Relaxed structures: In5Ga2As2Sb5

Hydrostatic pressure was applied to In5Ga2As2Sb5. The atoms and the lattice relaxed at each pressure.

In5Ga2As2Sb5 (R3m), relaxed in r2SCAN (VASP):
{"group": "R3m", "cell": {"a": 4.463, "c": 76.682}, "sites": [["As", "3a", 0, 0, 0.0347], ["As", "3a", 0, 0, 0.8933], ["Ga", "3a", 0, 0, 0.1439], ["Ga", "3a", 0, 0, 0.2854], ["In", "3a", 0, 0, 0.0002], ["In", "3a", 0, 0, 0.4294], ["In", "3a", 0, 0, 0.5706], ["In", "3a", 0, 0, 0.712], ["In", "3a", 0, 0, 0.8588], ["Sb", "3a", 0, 0, 0.1785], ["Sb", "3a", 0, 0, 0.32], ["Sb", "3a", 0, 0, 0.4663], ["Sb", "3a", 0, 0, 0.6078], ["Sb", "3a", 0, 0, 0.749]]}

In5Ga2As2Sb5 (R3m), relaxed in PBEsol (VASP):
{"group": "R3m", "cell": {"a": 4.443, "c": 76.335}, "sites": [["As", "3a", 0, 0, 0.1066], ["As", "3a", 0, 0, 0.9652], ["Ga", "3a", 0, 0, 0.7147], ["Ga", "3a", 0, 0, 0.8562], ["In", "3a", 0, 0, 0.1411], ["In", "3a", 0, 0, 0.288], ["In", "3a", 0, 0, 0.4294], ["In", "3a", 0, 0, 0.5706], ["In", "3a", 0, 0, 0.9997], ["Sb", "3a", 0, 0, 0.251], ["Sb", "3a", 0, 0, 0.3922], ["Sb", "3a", 0, 0, 0.5337], ["Sb", "3a", 0, 0, 0.6801], ["Sb", "3a", 0, 0, 0.8215]]}

In5Ga2As2Sb5 (R3m), at 1 GPa, relaxed in r2SCAN (VASP):
{"group": "R3m", "cell": {"a": 4.433, "c": 76.209}, "sites": [["As", "3a", 0, 0, 0.0348], ["As", "3a", 0, 0, 0.8933], ["Ga", "3a", 0, 0, 0.1439], ["Ga", "3a", 0, 0, 0.2853], ["In", "3a", 0, 0, 0.0003], ["In", "3a", 0, 0, 0.4294], ["In", "3a", 0, 0, 0.5706], ["In", "3a", 0, 0, 0.712], ["In", "3a", 0, 0, 0.8589], ["Sb", "3a", 0, 0, 0.1785], ["Sb", "3a", 0, 0, 0.3199], ["Sb", "3a", 0, 0, 0.4663], ["Sb", "3a", 0, 0, 0.6078], ["Sb", "3a", 0, 0, 0.749]]}

In5Ga2As2Sb5 (R3m), at 1 GPa, relaxed in PBEsol (VASP):
{"group": "R3m", "cell": {"a": 4.413, "c": 75.854}, "sites": [["As", "3a", 0, 0, 0.1066], ["As", "3a", 0, 0, 0.9652], ["Ga", "3a", 0, 0, 0.7148], ["Ga", "3a", 0, 0, 0.8562], ["In", "3a", 0, 0, 0.1411], ["In", "3a", 0, 0, 0.288], ["In", "3a", 0, 0, 0.4293], ["In", "3a", 0, 0, 0.5706], ["In", "3a", 0, 0, 0.9997], ["Sb", "3a", 0, 0, 0.251], ["Sb", "3a", 0, 0, 0.3922], ["Sb", "3a", 0, 0, 0.5337], ["Sb", "3a", 0, 0, 0.6801], ["Sb", "3a", 0, 0, 0.8215]]}

In5Ga2As2Sb5 (R3m), at 2 GPa, relaxed in r2SCAN (VASP):
{"group": "R3m", "cell": {"a": 4.406, "c": 75.781}, "sites": [["As", "3a", 0, 0, 0.1066], ["As", "3a", 0, 0, 0.9652], ["Ga", "3a", 0, 0, 0.7148], ["Ga", "3a", 0, 0, 0.8561], ["In", "3a", 0, 0, 0.1411], ["In", "3a", 0, 0, 0.288], ["In", "3a", 0, 0, 0.4293], ["In", "3a", 0, 0, 0.5705], ["In", "3a", 0, 0, 0.9997], ["Sb", "3a", 0, 0, 0.251], ["Sb", "3a", 0, 0, 0.3922], ["Sb", "3a", 0, 0, 0.5336], ["Sb", "3a", 0, 0, 0.6801], ["Sb", "3a", 0, 0, 0.8215]]}

In5Ga2As2Sb5 (R3m), at 2 GPa, relaxed in PBEsol (VASP):
{"group": "R3m", "cell": {"a": 4.385, "c": 75.412}, "sites": [["As", "3a", 0, 0, 0.0348], ["As", "3a", 0, 0, 0.8935], ["Ga", "3a", 0, 0, 0.1438], ["Ga", "3a", 0, 0, 0.2852], ["In", "3a", 0, 0, 0.0003], ["In", "3a", 0, 0, 0.4295], ["In", "3a", 0, 0, 0.5707], ["In", "3a", 0, 0, 0.712], ["In", "3a", 0, 0, 0.8589], ["Sb", "3a", 0, 0, 0.1784], ["Sb", "3a", 0, 0, 0.3198], ["Sb", "3a", 0, 0, 0.4663], ["Sb", "3a", 0, 0, 0.6078], ["Sb", "3a", 0, 0, 0.7489]]}

In5Ga2As2Sb5 (R3m), at 3 GPa, relaxed in r2SCAN (VASP):
{"group": "R3m", "cell": {"a": 4.381, "c": 75.385}, "sites": [["As", "3a", 0, 0, 0.1066], ["As", "3a", 0, 0, 0.9652], ["Ga", "3a", 0, 0, 0.7148], ["Ga", "3a", 0, 0, 0.8562], ["In", "3a", 0, 0, 0.1411], ["In", "3a", 0, 0, 0.288], ["In", "3a", 0, 0, 0.4293], ["In", "3a", 0, 0, 0.5705], ["In", "3a", 0, 0, 0.9997], ["Sb", "3a", 0, 0, 0.2511], ["Sb", "3a", 0, 0, 0.3922], ["Sb", "3a", 0, 0, 0.5336], ["Sb", "3a", 0, 0, 0.6802], ["Sb", "3a", 0, 0, 0.8216]]}

In5Ga2As2Sb5 (R3m), at 3 GPa, relaxed in PBEsol (VASP):
{"group": "R3m", "cell": {"a": 4.36, "c": 75.021}, "sites": [["As", "3a", 0, 0, 0.0349], ["As", "3a", 0, 0, 0.8935], ["Ga", "3a", 0, 0, 0.1438], ["Ga", "3a", 0, 0, 0.2852], ["In", "3a", 0, 0, 0.0003], ["In", "3a", 0, 0, 0.4295], ["In", "3a", 0, 0, 0.5707], ["In", "3a", 0, 0, 0.712], ["In", "3a", 0, 0, 0.859], ["Sb", "3a", 0, 0, 0.1784], ["Sb", "3a", 0, 0, 0.3198], ["Sb", "3a", 0, 0, 0.4664], ["Sb", "3a", 0, 0, 0.6078], ["Sb", "3a", 0, 0, 0.7489]]}
